Relaxed structures: ZrNb2N3

Biaxial strain was applied to ZrNb2N3 in the (001) plane. Positive strain is tensile. Indices refer to the conventional cell of the ordered crystal (Immm). On the cubic axes of the simpler crystal in which Zr and Nb aren't told apart, (001) is of the type {110}. The atoms and the rest of the lattice relaxed, so that the only stress is the imposed one.

ZrNb2N3 (Immm), unstable to distortion according to a learned potential, relaxed in r2SCAN (VASP):
{"group": "Immm", "cell": {"a": 3.152, "b": 4.44, "c": 9.626}, "sites": [["N", "2a", 0, 0, 0], ["N", "4i", 0, 0, 0.3393], ["Nb", "4j", 0, 0.5, 0.3202], ["Zr", "2d", 0, 0.5, 0]]}

ZrNb2N3 (Immm), unstable to distortion according to a learned potential, relaxed in PBEsol (VASP):
{"group": "Immm", "cell": {"a": 3.123, "b": 4.43, "c": 9.474}, "sites": [["N", "2a", 0, 0, 0], ["N", "4i", 0, 0, 0.3342], ["Nb", "4j", 0, 0.5, 0.3268], ["Zr", "2d", 0, 0.5, 0]]}

ZrNb2N3 (Immm), -2% biaxial strain in the (001) plane, relaxed in r2SCAN (VASP):
{"group": "Immm", "cell": {"a": 3.089, "b": 4.351, "c": 9.821}, "sites": [["N", "2a", 0, 0, 0], ["N", "4i", 0, 0, 0.341], ["Nb", "4j", 0, 0.5, 0.318], ["Zr", "2d", 0, 0.5, 0]]}

ZrNb2N3 (Immm), -2% biaxial strain in the (001) plane, relaxed in PBEsol (VASP):
{"group": "Immm", "cell": {"a": 3.061, "b": 4.341, "c": 9.651}, "sites": [["N", "2a", 0, 0, 0], ["N", "4i", 0, 0, 0.3359], ["Nb", "4j", 0, 0.5, 0.3241], ["Zr", "2d", 0, 0.5, 0]]}

ZrNb2N3 (Immm), -1% biaxial strain in the (001) plane, relaxed in r2SCAN (VASP):
{"group": "Immm", "cell": {"a": 3.12, "b": 4.395, "c": 9.723}, "sites": [["N", "2a", 0, 0, 0], ["N", "4i", 0, 0, 0.3402], ["Nb", "4j", 0, 0.5, 0.3191], ["Zr", "2d", 0, 0.5, 0]]}

ZrNb2N3 (Immm), -1% biaxial strain in the (001) plane, relaxed in PBEsol (VASP):
{"group": "Immm", "cell": {"a": 3.092, "b": 4.386, "c": 9.561}, "sites": [["N", "2a", 0, 0, 0], ["N", "4i", 0, 0, 0.3351], ["Nb", "4j", 0, 0.5, 0.3254], ["Zr", "2d", 0, 0.5, 0]]}

ZrNb2N3 (Immm), +1% biaxial strain in the (001) plane, relaxed in r2SCAN (VASP):
{"group": "Immm", "cell": {"a": 3.183, "b": 4.484, "c": 9.534}, "sites": [["N", "2a", 0, 0, 0], ["N", "4i", 0, 0, 0.3384], ["Nb", "4j", 0, 0.5, 0.3214], ["Zr", "2d", 0, 0.5, 0]]}

ZrNb2N3 (Immm), +1% biaxial strain in the (001) plane, relaxed in PBEsol (VASP):
{"group": "Immm", "cell": {"a": 3.154, "b": 4.474, "c": 9.393}, "sites": [["N", "2a", 0, 0, 0], ["N", "4i", 0, 0, 0.3335], ["Nb", "4j", 0, 0.5, 0.328], ["Zr", "2d", 0, 0.5, 0]]}

ZrNb2N3 (Immm), +2% biaxial strain in the (001) plane, relaxed in r2SCAN (VASP):
{"group": "Immm", "cell": {"a": 3.215, "b": 4.529, "c": 9.445}, "sites": [["N", "2a", 0, 0, 0], ["N", "4i", 0, 0, 0.3374], ["Nb", "4j", 0, 0.5, 0.3228], ["Zr", "2d", 0, 0.5, 0]]}

ZrNb2N3 (Immm), +2% biaxial strain in the (001) plane, relaxed in PBEsol (VASP):
{"group": "Immm", "cell": {"a": 3.186, "b": 4.519, "c": 9.304}, "sites": [["N", "2a", 0, 0, 0], ["N", "4i", 0, 0, 0.3323], ["Nb", "4j", 0, 0.5, 0.3299], ["Zr", "2d", 0, 0.5, 0]]}

ZrNb2N3 (Immm), +2% biaxial strain in the (001) plane, other dimensions held, relaxed in r2SCAN (VASP):
{"group": "Immm", "cell": {"a": 3.215, "b": 4.529, "c": 9.627}, "sites": [["N", "2a", 0, 0, 0], ["N", "4i", 0, 0, 0.339], ["Nb", "4j", 0, 0.5, 0.3202], ["Zr", "2d", 0, 0.5, 0]]}

ZrNb2N3 (Immm), +2% biaxial strain in the (001) plane, other dimensions held, relaxed in PBEsol (VASP):
{"group": "Immm", "cell": {"a": 3.186, "b": 4.519, "c": 9.473}, "sites": [["N", "2a", 0, 0, 0], ["N", "4i", 0, 0, 0.334], ["Nb", "4j", 0, 0.5, 0.3268], ["Zr", "2d", 0, 0.5, 0]]}
